Relaxed structures from a DFT study of C on Sn's site in SnO (P4/nmm)

They can include metastable forms and reference structures, such as a clean host or a free molecule. Learned potentials proposed many of the starting structures, and made any amorphous part.

A periodic cell (CO24Sn23, charge -2), relaxed in HSE06:
48
Lattice="7.5891 -3.7946 4.7668 3.7946 7.5891 -4.7668 -3.7946 7.5891 4.7668" pbc="T T T"
Sn 2.818 6.633 -1.162
Sn 6.598 6.627 -1.219
Sn 2.89 10.412 -1.221
Sn 2.786 2.74 -1.076
O 0.931 13.998 -0.277
O 10.217 4.696 -0.245
O 6.628 4.708 -0.066
O 0.969 10.467 -0.097
O 4.721 2.751 -0.049
O 2.769 4.68 -0.048
O 4.698 6.597 -0.035
O 2.862 8.556 -0.041
O 0.967 6.714 0.071
O 1.122 2.665 0.607
O 2.615 1.153 0.652
Sn 0.944 12.374 1.036
Sn 4.732 4.712 1.087
Sn 8.575 4.733 1.058
Sn 4.746 8.56 1.11
Sn 4.871 0.926 1.24
Sn 0.974 8.645 1.161
C 1.641 1.701 1.335
Sn 0.924 4.875 1.275
Sn -1.039 6.467 3.445
Sn 6.539 -1.071 3.501
Sn 2.781 2.809 3.58
Sn 2.815 6.645 3.63
Sn 6.608 6.601 3.594
Sn 2.871 10.379 3.577
Sn 6.629 10.412 3.553
Sn 6.667 2.825 3.668
O 4.729 -0.884 4.669
O 2.797 0.933 4.681
O -0.86 4.718 4.727
O 0.812 6.812 4.736
O 6.572 8.463 4.741
O 6.774 0.892 4.793
O 0.971 2.843 4.752
O 4.786 2.821 4.795
O 2.758 4.82 4.784
O 6.645 4.766 4.812
O 4.715 6.6 4.759
O 2.882 8.496 4.787
O 4.708 10.369 4.784
Sn 4.775 0.929 5.905
Sn 0.92 4.837 5.93
Sn 4.719 4.75 5.93
Sn 4.767 8.526 5.924

A periodic cell (CO24Sn23, charge -1, net moment 1 μB), relaxed in HSE06:
48
Lattice="7.5891 -3.7946 4.7668 3.7946 7.5891 -4.7668 -3.7946 7.5891 4.7668" pbc="T T T"
Sn 6.597 6.633 -1.214
Sn 2.822 6.655 -1.157
Sn 2.869 10.417 -1.226
Sn 2.873 2.845 -1.125
O 10.224 4.717 -0.164
O 0.937 14.006 -0.21
O 6.624 4.723 -0.052
O 0.959 10.47 -0.094
O 4.729 2.764 -0.017
O 2.788 4.715 -0.029
O 4.708 6.622 -0.032
O 2.85 8.564 -0.04
O 8.498 2.787 0.05
O 0.959 6.697 0.062
O 2.646 1.143 0.526
O 1.161 2.665 0.493
Sn 4.753 4.745 1.112
Sn 8.555 4.728 1.099
Sn 0.961 8.634 1.132
Sn 4.75 8.564 1.104
Sn 0.934 12.351 1.059
Sn 4.857 0.927 1.24
C 1.698 1.715 1.224
Sn 0.937 4.864 1.252
Sn 2.794 2.809 3.546
Sn -1.038 6.5 3.537
Sn 6.533 -1.056 3.588
Sn 6.609 6.632 3.59
Sn 2.817 6.654 3.636
Sn 2.882 10.393 3.616
Sn 6.642 10.442 3.611
Sn 6.67 2.83 3.658
O 4.704 -0.886 4.69
O 2.812 0.954 4.685
O 0.972 2.842 4.719
O -0.871 4.707 4.72
O 4.72 6.61 4.746
O 6.775 0.865 4.794
O 4.805 2.816 4.782
O 2.782 4.81 4.773
O 6.65 4.77 4.769
O 0.829 6.782 4.768
O 2.87 8.498 4.805
O 6.577 8.478 4.763
Sn 4.748 0.943 5.888
Sn 4.728 4.742 5.896
Sn 0.939 4.78 5.9
Sn 4.767 8.511 5.927

A periodic cell (CO24Sn23, charge +1, net moment 1 μB), relaxed in HSE06:
48
Lattice="7.5891 -3.7946 4.7668 3.7946 7.5891 -4.7668 -3.7946 7.5891 4.7668" pbc="T T T"
C 3.94 7.844 -3.743
Sn 2.81 6.715 -1.261
Sn 2.908 2.976 -1.159
Sn 6.627 6.646 -1.201
Sn 2.81 10.493 -1.188
O 4.672 6.667 -0.111
O 2.823 8.587 -0.106
O 4.747 2.87 -0.004
O 8.544 2.955 -0.024
O 2.777 4.751 -0.009
O 6.596 4.806 0.035
O 0.911 6.71 0.041
O 0.94 10.471 0.02
O 3.03 0.697 0.236
O 2.057 1.768 0.287
O 10.6 4.668 0.317
O 0.608 14.446 0.298
Sn 4.704 8.559 1.039
Sn 4.689 4.81 1.12
Sn 0.919 4.874 1.141
Sn 0.962 8.576 1.129
Sn 4.928 0.98 1.193
Sn 8.425 4.807 1.21
Sn 0.924 12.294 1.2
Sn 6.521 10.382 3.547
Sn 2.843 2.883 3.555
Sn 6.611 2.941 3.63
Sn -0.803 6.65 3.618
Sn 6.627 6.644 3.627
Sn 2.889 6.654 3.559
Sn 2.82 10.515 3.606
Sn 6.747 -0.841 3.734
O 4.839 -0.993 4.73
O 2.83 0.933 4.713
O 6.593 1.064 4.741
O 0.905 2.917 4.716
O 2.847 4.768 4.703
O 1.034 6.661 4.721
O 4.73 6.677 4.746
O 2.884 8.609 4.661
O 6.635 8.567 4.723
O 4.715 2.886 4.758
O 6.622 4.795 4.805
O -1.05 4.902 4.804
Sn 4.698 0.99 5.87
Sn 1.001 4.782 5.884
Sn 4.699 4.774 5.909
Sn 4.725 8.579 5.867

A periodic cell (CO24Sn23, charge +2), relaxed in DD-RSH-CAM:
48
Lattice="7.5891 -3.7946 4.7668 3.7946 7.5891 -4.7668 -3.7946 7.5891 4.7668" pbc="T T T"
O 4.863 6.893 -3.914
Sn 2.821 6.634 -1.202
Sn 6.546 6.737 -1.184
Sn 2.759 10.392 -1.16
Sn 2.751 2.929 -1.013
O 6.565 4.75 -0.27
O 0.915 3.106 -0.063
O 10.143 4.808 -0.12
O 0.91 6.567 -0.148
O 4.802 6.702 -0.078
O 8.293 6.744 -0.108
O 2.67 12.364 -0.112
O 2.94 4.794 -0.004
O 2.825 8.508 -0.017
O 0.906 10.345 0.044
O 4.715 2.682 0.108
O 2.599 0.87 0.883
Sn 8.413 4.803 0.991
Sn 4.734 8.61 1.036
Sn 0.825 4.806 1.053
Sn 4.794 4.768 1.057
Sn 0.895 8.431 1.053
Sn 0.922 12.143 1.2
Sn 4.972 0.914 1.282
C 1.976 -0.062 1.359
Sn -0.809 6.431 3.383
Sn 6.563 2.817 3.545
Sn 2.778 3.013 3.548
Sn 6.698 -0.978 3.638
Sn 6.683 6.631 3.556
Sn 2.895 6.675 3.603
Sn 2.756 10.328 3.603
Sn 6.52 10.561 3.652
O 2.737 1.068 4.526
O 6.64 4.672 4.627
O 0.839 6.703 4.62
O 4.643 2.923 4.666
O 0.859 2.974 4.714
O 4.871 6.696 4.695
O 4.653 10.349 4.669
O 6.506 0.988 4.758
O 2.794 4.871 4.787
O 2.893 8.436 4.826
O 6.824 8.708 4.766
Sn 4.614 1.021 5.765
Sn 0.884 4.826 5.822
Sn 4.77 4.781 5.832
Sn 4.845 8.542 5.855

A periodic cell (CO24Sn23), relaxed in DD-RSH-CAM:
48
Lattice="7.5891 -3.7946 4.7668 3.7946 7.5891 -4.7668 -3.7946 7.5891 4.7668" pbc="T T T"
Sn 2.885 6.657 -1.191
Sn 6.637 6.674 -1.189
Sn 2.801 10.396 -1.168
Sn 2.737 2.945 -1.056
O 0.889 3.145 -0.141
O 10.134 4.763 -0.124
O 0.934 6.61 -0.122
O 2.743 12.329 -0.06
O 6.592 4.628 -0.042
O 2.933 4.811 -0.023
O 4.818 6.675 -0.024
O 2.857 8.514 -0.016
O 0.944 10.366 0.047
O 4.649 2.722 0.083
O 8.406 6.698 0.093
O 2.592 0.803 0.237
C 1.655 0.287 0.978
Sn 4.774 8.568 1.042
Sn 0.88 4.8 1.075
Sn 4.767 4.763 1.105
Sn 8.472 4.765 1.105
Sn 0.92 8.459 1.08
Sn 4.804 0.92 1.242
Sn 0.958 12.233 1.193
Sn 2.815 2.899 3.531
Sn 6.571 2.827 3.603
Sn -0.923 6.555 3.553
Sn 2.842 6.687 3.634
Sn 6.691 6.659 3.612
Sn 6.511 10.535 3.649
Sn 6.598 -0.957 3.71
Sn 2.753 10.35 3.681
O 2.804 1.032 4.621
O 0.905 2.902 4.671
O 4.654 2.929 4.718
O 6.628 4.704 4.695
O 2.814 4.851 4.734
O 0.853 6.677 4.705
O 4.836 6.714 4.711
O 4.687 10.299 4.698
O 6.5 1.035 4.83
O 6.807 8.637 4.765
O 2.826 8.471 4.886
O -2.636 6.856 5.109
Sn 0.928 4.76 5.825
Sn 4.737 4.776 5.833
Sn 4.634 1.015 5.879
Sn 4.802 8.529 5.883

A periodic cell (CO24Sn23, charge -2), relaxed in DD-RSH-CAM:
48
Lattice="7.5891 -3.7946 4.7668 3.7946 7.5891 -4.7668 -3.7946 7.5891 4.7668" pbc="T T T"
Sn 6.602 6.641 -1.202
Sn 2.884 10.407 -1.204
Sn 2.825 2.776 -1.069
Sn 2.831 6.642 -1.143
O 0.916 13.97 -0.272
O 10.188 4.683 -0.245
O 6.642 4.72 -0.065
O 0.966 10.472 -0.089
O 4.744 2.758 -0.039
O 2.792 4.7 -0.044
O 4.709 6.606 -0.032
O 2.865 8.558 -0.032
O 0.972 6.712 0.065
O 2.64 1.188 0.608
O 1.158 2.689 0.564
Sn 0.932 12.364 1.032
Sn 4.75 4.728 1.076
Sn 8.567 4.726 1.054
Sn 0.973 8.637 1.144
Sn 4.753 8.568 1.1
Sn 4.87 0.913 1.22
Sn 0.917 4.874 1.248
C 1.666 1.724 1.273
Sn 6.516 -1.087 3.519
Sn -1.055 6.45 3.466
Sn 2.781 2.815 3.596
Sn 2.81 6.629 3.646
Sn 6.597 6.601 3.615
Sn 2.879 10.377 3.596
Sn 6.62 10.402 3.578
Sn 6.658 2.821 3.692
O 4.725 -0.873 4.67
O 2.792 0.946 4.675
O 0.966 2.836 4.74
O -0.863 4.712 4.726
O 0.816 6.789 4.742
O 6.762 0.906 4.799
O 4.783 2.824 4.798
O 2.751 4.813 4.792
O 6.646 4.767 4.816
O 4.703 6.587 4.764
O 6.554 8.449 4.756
O 2.873 8.481 4.783
O 4.694 10.354 4.802
Sn 4.779 0.937 5.89
Sn 4.72 4.746 5.913
Sn 0.916 4.832 5.916
Sn 4.753 8.515 5.915

A periodic cell (CO24Sn23, charge -1, net moment 1 μB), relaxed in DD-RSH-CAM:
48
Lattice="7.5891 -3.7946 4.7668 3.7946 7.5891 -4.7668 -3.7946 7.5891 4.7668" pbc="T T T"
Sn 6.604 6.647 -1.19
Sn 2.865 10.413 -1.201
Sn 2.898 2.864 -1.121
Sn 2.834 6.663 -1.144
O 10.196 4.71 -0.168
O 0.927 13.98 -0.212
O 0.957 10.471 -0.082
O 4.749 2.774 -0.019
O 2.809 4.73 -0.032
O 6.641 4.733 -0.048
O 4.719 6.63 -0.026
O 2.851 8.563 -0.029
O 8.487 2.775 0.069
O 0.965 6.692 0.055
O 2.663 1.171 0.484
O 1.186 2.682 0.45
Sn 8.552 4.724 1.097
Sn 4.771 4.756 1.099
Sn 0.959 8.624 1.123
Sn 4.755 8.569 1.099
Sn 0.926 12.344 1.055
Sn 4.85 0.921 1.212
C 1.706 1.724 1.16
Sn 0.935 4.857 1.224
Sn 6.516 -1.06 3.605
Sn 2.794 2.817 3.565
Sn -1.042 6.49 3.556
Sn 6.603 6.632 3.608
Sn 2.89 10.394 3.631
Sn 6.636 10.439 3.635
Sn 6.663 2.826 3.675
Sn 2.81 6.641 3.652
O 4.703 -0.872 4.695
O 2.808 0.968 4.688
O 0.971 2.836 4.717
O -0.871 4.703 4.718
O 4.712 6.6 4.748
O 6.765 0.873 4.795
O 4.804 2.819 4.784
O 2.775 4.804 4.777
O 6.65 4.77 4.773
O 0.831 6.766 4.773
O 2.863 8.488 4.8
O 6.563 8.467 4.78
Sn 4.746 0.951 5.877
Sn 4.725 4.74 5.882
Sn 0.934 4.773 5.885
Sn 4.752 8.5 5.924

A periodic cell (CO24Sn23, charge +1, net moment 1 μB), relaxed in DD-RSH-CAM:
48
Lattice="7.5891 -3.7946 4.7668 3.7946 7.5891 -4.7668 -3.7946 7.5891 4.7668" pbc="T T T"
C 3.925 7.826 -3.781
Sn 2.824 6.709 -1.246
Sn 6.63 6.673 -1.181
Sn 2.816 10.478 -1.173
Sn 2.936 3.004 -1.148
O 4.688 6.682 -0.109
O 2.827 8.576 -0.109
O 4.76 2.872 0.008
O 8.527 2.94 -0.018
O 2.815 4.764 0.006
O 6.604 4.818 0.024
O 0.912 6.705 0.033
O 0.948 10.469 0.023
O 2.115 1.747 0.247
O 10.578 4.634 0.3
O 0.587 14.428 0.277
Sn 4.704 8.562 1.033
Sn 4.708 4.826 1.113
Sn 0.916 4.867 1.103
Sn 0.968 8.572 1.111
Sn 4.919 0.967 1.184
Sn 8.423 4.811 1.195
Sn 0.931 12.296 1.18
Sn 2.838 2.89 3.584
Sn 6.596 2.953 3.645
Sn -0.79 6.63 3.628
Sn 2.88 6.645 3.576
Sn 6.626 6.647 3.647
Sn 6.512 10.376 3.564
Sn 2.821 10.508 3.629
Sn 6.719 -0.813 3.77
O 4.829 -0.985 4.741
O 2.826 0.951 4.724
O 6.546 1.097 4.739
O 0.902 2.914 4.724
O 2.845 4.767 4.717
O 1.038 6.635 4.722
O 4.723 6.676 4.743
O 2.871 8.596 4.67
O 6.623 8.559 4.731
O 4.7 2.914 4.761
O 6.629 4.801 4.811
O -1.049 4.888 4.797
O -0.727 8.285 4.961
Sn 4.68 1.016 5.862
Sn 0.998 4.772 5.875
Sn 4.704 4.781 5.901
Sn 4.719 8.571 5.859
